Relaxed structures: CsRbCd2P2

In CsRbCd2P2, one P atom in 8 was replaced by C, Ge or Sb. All runs used one cell of 24 atoms, in which the atoms and the lattice relaxed.

CsRbCd2P2 (P-3m1), relaxed in r2SCAN+rVV10 (our DFT code):
{"group": "P-3m1", "cell": {"a": 4.406, "c": 10.949}, "sites": [["Cd", "2d", "1/3", "2/3", 0.2609], ["Cs", "1a", 0, 0, 0], ["P", "2d", "1/3", "2/3", 0.7402], ["Rb", "1b", 0, 0, 0.5]]}

C substituting for P in CsRbCd2P2 (P-3m1), 1 in 8, spin-polarized, relaxed in r2SCAN (our DFT code):
{"group": "P3m1", "cell": {"a": 8.702, "c": 11.223}, "sites": [["C", "1a", 0, 0, 0.7415], ["Cd", "1a", 0, 0, 0.2603], ["Cd", "1c", "2/3", "1/3", 0.74], ["Cd", "3d", 0.0016, 0.5008, 0.2601], ["Cd", "3d", 0.1468, 0.2937, 0.7401], ["Cs", "1b", "1/3", "2/3", 0.985], ["Cs", "3d", 0.334, 0.167, 0.9993], ["P", "1c", "2/3", "1/3", 0.2589], ["P", "3d", 0.004, 0.502, 0.7406], ["P", "3d", 0.1666, 0.3332, 0.2594], ["Rb", "1b", "1/3", "2/3", 0.5141], ["Rb", "3d", 0.3344, 0.1672, 0.5005]]}

C substituting for P in CsRbCd2P2 (P-3m1), 1 in 8, spin-polarized, relaxed in PBEsol (our DFT code):
{"group": "P3m1", "cell": {"a": 8.609, "c": 11.085}, "sites": [["C", "1a", 0, 0, 0.7437], ["Cd", "1a", 0, 0, 0.2592], ["Cd", "1c", "2/3", "1/3", 0.7411], ["Cd", "3d", 0.0015, 0.5008, 0.2589], ["Cd", "3d", 0.1466, 0.2932, 0.7412], ["Cs", "1b", "1/3", "2/3", 0.9829], ["Cs", "3d", 0.3336, 0.1668, 0.9982], ["P", "1c", "2/3", "1/3", 0.2578], ["P", "3d", 0.0047, 0.5024, 0.7419], ["P", "3d", 0.1666, 0.3332, 0.2581], ["Rb", "1b", "1/3", "2/3", 0.516], ["Rb", "3d", 0.3346, 0.1673, 0.5014]]}

C substituting for P in CsRbCd2P2 (P-3m1), 1 in 8, spin-polarized, relaxed in r2SCAN+rVV10 (our DFT code):
{"group": "P3m1", "cell": {"a": 8.663, "c": 11.061}, "sites": [["C", "1a", 0, 0, 0.7408], ["Cd", "1a", 0, 0, 0.2606], ["Cd", "1c", "2/3", "1/3", 0.7399], ["Cd", "3d", 0.0014, 0.5007, 0.2603], ["Cd", "3d", 0.1472, 0.2943, 0.7399], ["Cs", "1b", "1/3", "2/3", 0.9865], ["Cs", "3d", 0.3333, 0.1667, 0.9991], ["P", "1c", "2/3", "1/3", 0.2588], ["P", "3d", 0.0043, 0.5022, 0.7405], ["P", "3d", 0.1666, 0.3333, 0.2598], ["Rb", "1b", "1/3", "2/3", 0.5127], ["Rb", "3d", 0.334, 0.167, 0.5007]]}

Ge substituting for P in CsRbCd2P2 (P-3m1), 1 in 8, spin-polarized, relaxed in PBEsol (our DFT code):
{"group": "P3m1", "cell": {"a": 8.781, "c": 11.095}, "sites": [["Cd", "1a", 0, 0, 0.2588], ["Cd", "1c", "2/3", "1/3", 0.7399], ["Cd", "3d", 0.0005, 0.5002, 0.2596], ["Cd", "3d", 0.1695, 0.339, 0.741], ["Cs", "1b", "1/3", "2/3", 0.0014], ["Cs", "3d", 0.338, 0.169, 0.0039], ["Ge", "1a", 0, 0, 0.7442], ["P", "1c", "2/3", "1/3", 0.2619], ["P", "3d", 0.1668, 0.3335, 0.2562], ["P", "3d", 0.5007, 0.0013, 0.7411], ["Rb", "1b", "1/3", "2/3", 0.498], ["Rb", "3d", 0.3346, 0.1673, 0.4968]]}

Ge substituting for P in CsRbCd2P2 (P-3m1), 1 in 8, spin-polarized, relaxed in r2SCAN+rVV10 (our DFT code):
{"group": "P3m1", "cell": {"a": 8.856, "c": 10.985}, "sites": [["Cd", "1a", 0, 0, 0.2605], ["Cd", "1c", "2/3", "1/3", 0.7387], ["Cd", "3d", 0.0005, 0.5003, 0.261], ["Cd", "3d", 0.1692, 0.3383, 0.7396], ["Cs", "1b", "1/3", "2/3", 0.0004], ["Cs", "3d", 0.3383, 0.1691, 0.0017], ["Ge", "1a", 0, 0, 0.7427], ["P", "1c", "2/3", "1/3", 0.2616], ["P", "3d", 0.0001, 0.5, 0.7392], ["P", "3d", 0.1667, 0.3333, 0.2588], ["Rb", "1b", "1/3", "2/3", 0.4991], ["Rb", "3d", 0.336, 0.168, 0.4987]]}

Ge substituting for P in CsRbCd2P2 (P-3m1), 1 in 8, spin-polarized, relaxed in HSE06 (VASP):
{"group": "P3m1", "cell": {"a": 8.89, "c": 11.345}, "sites": [["Cd", "1a", 0, 0, 0.2591], ["Cd", "1c", "2/3", "1/3", 0.7395], ["Cd", "3d", 0.0002, 0.5001, 0.2598], ["Cd", "3d", 0.1698, 0.3395, 0.7405], ["Cs", "1b", "1/3", "2/3", 0.0023], ["Cs", "3d", 0.3372, 0.1686, 0.004], ["Ge", "1a", 0, 0, 0.7439], ["P", "1c", "2/3", "1/3", 0.2622], ["P", "3d", 0.1668, 0.3337, 0.2572], ["P", "3d", 0.5008, 0.0017, 0.7408], ["Rb", "1b", "1/3", "2/3", 0.4969], ["Rb", "3d", 0.334, 0.167, 0.4964]]}

Sb substituting for P in CsRbCd2P2 (P-3m1), 1 in 8, relaxed in r2SCAN (our DFT code):
{"group": "P3m1", "cell": {"a": 8.958, "c": 11.187}, "sites": [["Cd", "1a", 0, 0, 0.2595], ["Cd", "1c", "2/3", "1/3", 0.7379], ["Cd", "3d", 0.1773, 0.3547, 0.7395], ["Cd", "3d", 0.5001, 0.0002, 0.2611], ["Cs", "1b", "1/3", "2/3", 0.0055], ["Cs", "3d", 0.3406, 0.1703, 0.0022], ["P", "1c", "2/3", "1/3", 0.2638], ["P", "3d", 0.1667, 0.3334, 0.2581], ["P", "3d", 0.5011, 0.0022, 0.7385], ["Rb", "1b", "1/3", "2/3", 0.494], ["Rb", "3d", 0.3353, 0.1677, 0.4984], ["Sb", "1a", 0, 0, 0.7457]]}

Sb substituting for P in CsRbCd2P2 (P-3m1), 1 in 8, relaxed in PBEsol (our DFT code):
{"group": "P3m1", "cell": {"a": 8.87, "c": 11.025}, "sites": [["Cd", "1a", 0, 0, 0.2587], ["Cd", "1c", "2/3", "1/3", 0.7393], ["Cd", "3d", 0.1774, 0.3549, 0.7405], ["Cd", "3d", 0.5002, 0.0003, 0.26], ["Cs", "1b", "1/3", "2/3", 0.0059], ["Cs", "3d", 0.3395, 0.1697, 0.0021], ["P", "1c", "2/3", "1/3", 0.2621], ["P", "3d", 0.1667, 0.3334, 0.2567], ["P", "3d", 0.5013, 0.0026, 0.74], ["Rb", "1b", "1/3", "2/3", 0.4937], ["Rb", "3d", 0.3354, 0.1677, 0.4986], ["Sb", "1a", 0, 0, 0.7466]]}

Sb substituting for P in CsRbCd2P2 (P-3m1), 1 in 8, relaxed in r2SCAN+rVV10 (our DFT code):
{"group": "P3m1", "cell": {"a": 8.92, "c": 11.007}, "sites": [["Cd", "1a", 0, 0, 0.2592], ["Cd", "1c", "2/3", "1/3", 0.7371], ["Cd", "3d", 0.1772, 0.3544, 0.7393], ["Cd", "3d", 0.5001, 0.0002, 0.2617], ["Cs", "1b", "1/3", "2/3", 0.0051], ["Cs", "3d", 0.3422, 0.1711, 0.0024], ["P", "1c", "2/3", "1/3", 0.265], ["P", "3d", 0.1667, 0.3334, 0.2581], ["P", "3d", 0.5012, 0.0024, 0.7376], ["Rb", "1b", "1/3", "2/3", 0.4943], ["Rb", "3d", 0.3349, 0.1675, 0.4983], ["Sb", "1a", 0, 0, 0.7473]]}

Sb substituting for P in CsRbCd2P2 (P-3m1), 1 in 8, relaxed in HSE06 (VASP):
{"group": "P3m1", "cell": {"a": 8.98, "c": 11.261}, "sites": [["Cd", "1a", 0, 0, 0.2594], ["Cd", "1c", "2/3", "1/3", 0.7395], ["Cd", "3d", 0.1772, 0.3545, 0.7402], ["Cd", "3d", 0.5002, 0.0004, 0.26], ["Cs", "1b", "1/3", "2/3", 0.0063], ["Cs", "3d", 0.3381, 0.1691, 0.0017], ["P", "1c", "2/3", "1/3", 0.2616], ["P", "3d", 0.1668, 0.3335, 0.2577], ["P", "3d", 0.5011, 0.0022, 0.7406], ["Rb", "1b", "1/3", "2/3", 0.4932], ["Rb", "3d", 0.3357, 0.1678, 0.4986], ["Sb", "1a", 0, 0, 0.7436]]}
